MnBi2O6 (P-31m)

This crystal was modelled from MnSb2O6 (P-31m) by replacing Sb by Bi.

VASP relaxed the cell in r2SCAN, with PBE PAW potentials (O, Mn_pv, Bi_d), a 520 eV cutoff, Gaussian smearing of 0.1 eV. That geometry also served for LDA (GPAW). A copy was also relaxed with PBEsol (VASP) and the machine-learned potential PET-OMat-S.

Computing times, on virtual CPUs of a shared Intel Xeon server
Method | k-points | One run
r2SCAN (VASP) | 7×7×7 | not given
r2SCAN (GPAW) | 7×7×7 | 3.9 min on 8 CPUs
PBEsol (VASP) | 7×7×7 | not given
LDA (GPAW) | 7×7×7 | 2.9 min on 4 CPUs
MS2 (VASP) | 7×7×7 | not given
HSE06 (VASP) | 4×4×4 | not given
HSEsol (VASP) | 4×4×4 | not given
PET-OMat-S | n/a | under 1 s on 1 CPU
PBEsol+DMFT (w2dynamics) | 10×8×8 | not given
One run is the wall time to compute the 9-atom cell from scratch, at fixed geometry with those k-points, plus any analysis of its bands, orbitals and charges, which differs between methods. DMFT's k-points and times are for primitive cells, which can have fewer atoms, and one run covers its bands and all the iterations of its loop.

r2SCAN tends to overstate a metal's moments. The formation energy's elemental references include antiferromagnetic fcc Mn. The density of states is a broadened average over interpolated bands, and can be 20% or more from the value at the Fermi level itself. Bulk MnBi2O6 was computed with parallel spins. At its relaxed geometry under PBEsol, one antiparallel start ends about 45 meV per magnetic atom lower, so the moment, gap and stability given are not the ground state's.

Property | r2SCAN | PBEsol | PET-OMat-S | LDA
Formation energy (eV/atom) | −1.135 | −1.073 | n/a | n/a
Spin moment per atom (μB) | 0.32 | 0.30 | n/a | 0.29
Volume per atom (Å³) | 12.53 | 12.42 | 13.99 | n/a
Bulk modulus (GPa) | n/a | 160 | 90 | n/a
Density of states at E_F (states/eV per atom) | 0.32 | 0.41 | n/a | 0.39
Shear modulus (GPa) | n/a | 58 | 42 | n/a

It has no band gap in r2SCAN. Dynamical mean-field theory (PBEsol+DMFT in w2dynamics; U = 6.8 eV and J = 0.76 eV on Mn d; a static U of 8 eV on O p) describes the paramagnet at 600 K. Such results depend on U and J, and some true Mott insulators stay metals. The paramagnet is a bad metal, in which d electrons of Mn scatter too strongly to form quasiparticles, so it has no mass enhancement. It has unscreened d moments of up to 3.1 μB.

At 0 K, PBEsol finds it unstable in this magnetic order.

The crystal is trigonal (P-31m). Its primitive cell in POSCAR format:
MnBi2O6
1.0
5.4771 0 0
-2.7385 4.7433 0
0 0 4.3417
O Mn Bi
6 1 2
Direct
0.3052 0 0.2324
0.6948 0 0.7676
0 0.3052 0.2324
0 0.6948 0.7676
0.6948 0.6948 0.2324
0.3052 0.3052 0.7676
0 0 0
0.3333 0.6667 0.5
0.6667 0.3333 0.5